Relaxed structures: KBiO2

In KBiO2, every K atom was replaced by Na, Rb, Ag or Cs. Each began in the structure of KBiO2, and the atoms and the lattice relaxed within its symmetry.

KBiO2 (C2/c), relaxed in PBE:
{"group": "C2/c", "cell": {"a": 7.946, "b": 8.245, "c": 6.077, "beta": 125.16}, "sites": [["Bi", "4e", 0, 0.0983, 0.25], ["K", "4e", 0, 0.3687, 0.75], ["O", "8f", 0.1914, 0.0663, 0.7238]]}

RbBiO2 (C2/c), relaxed in PBE:
{"group": "C2/c", "cell": {"a": 8.208, "b": 8.871, "c": 6.094, "beta": 124.28}, "sites": [["Bi", "4e", 0, 0.0899, 0.25], ["O", "8f", 0.1835, 0.0606, 0.717], ["Rb", "4e", 0, 0.3639, 0.75]]}

CsBiO2 (C2/c), relaxed in PBE:
{"group": "C2/c", "cell": {"a": 8.469, "b": 9.774, "c": 6.088, "beta": 123.52}, "sites": [["Bi", "4e", 0, 0.0808, 0.25], ["Cs", "4e", 0, 0.3577, 0.75], ["O", "8f", 0.1772, 0.0538, 0.712]]}

AgBiO2 (C2/c), held on the lattice of KBiO2, relaxed in PBE:
{"group": "C2/c", "cell": {"a": 7.946, "b": 8.244, "c": 6.077, "beta": 125.15}, "sites": [["Ag", "4e", 0, 0.441, 0.75], ["Bi", "4e", 0, 0.1074, 0.25], ["O", "8f", 0.1853, 0.0565, 0.0716]]}
